Relaxed structures: CuCrHfSe4

One point defect at a time was put into CuCrHfSe4: Cu-on-Cr antisite; Se interstitial. The perfect cell has 28 atoms. Its lattice was held, and the atoms relaxed.

A neutral Cu-on-Cr antisite in CuCrHfSe4 (P2/m), 28-atom cell, spin-polarized, relaxed in PBEsol (VASP):
28
Lattice="-6.2301 -3.6739 -0.0231 6.2301 -3.6739 0.0231 -0.0943 -3.6739 11.9142" pbc="T T T"
Cu 3.136 -5.339 0.044
Cu 3.136 -2.009 0.044
Se -1.018 -5.521 1.39
Se -1.018 -1.826 1.39
Se -4.275 -3.674 1.48
Se 1.941 -3.674 1.571
Cr -0.206 -7.348 2.895
Hf -3.012 -5.493 3
Hf 3.218 -5.529 3.023
Cu -0.555 -3.674 3.022
Se -5.396 -5.5 4.286
Se 0.834 -5.522 4.309
Se -2.11 -7.348 4.624
Se -2.347 -3.674 4.761
Cu -0.068 -3.674 5.8
Cu 0.07 -7.348 5.858
Se 2.038 -7.348 7.343
Se 2.071 -3.674 7.263
Se -0.905 -5.506 7.564
Se 5.325 -5.516 7.587
Hf -3.249 -5.528 8.897
Hf 2.981 -5.494 8.921
Cr 0.101 -7.348 9.006
Cr 0.166 -3.674 8.957
Se -2.029 -7.348 10.446
Se 4.266 -7.348 10.374
Se 0.953 -9.175 10.527
Se 0.953 -5.521 10.527

A neutral Se interstitial in CuCrHfSe4 (P2/m), 28-atom cell, spin-polarized, relaxed in PBEsol (VASP):
{"group": "C2/m", "cell": {"a": 12.46, "b": 7.348, "c": 13.422, "beta": 117.42}, "sites": [["Cr", "8j", 0.1382, 0.2475, 0.2382], ["Cu", "4f", 0.25, 0.25, 0.5], ["Cu", "4i", 0.2497, 0, 0.9993], ["Hf", "4i", 0.1243, 0, 0.7586], ["Hf", "4i", 0.1251, 0.5, 0.7385], ["Se", "2d", 0, 0.5, 0.5], ["Se", "4i", 0.1156, 0, 0.3628], ["Se", "4i", 0.1158, 0.5, 0.3499], ["Se", "4i", 0.1404, 0.5, 0.1133], ["Se", "4i", 0.1455, 0, 0.1157], ["Se", "8j", 0.092, 0.2581, 0.8762], ["Se", "8j", 0.1468, 0.2238, 0.6179]]}
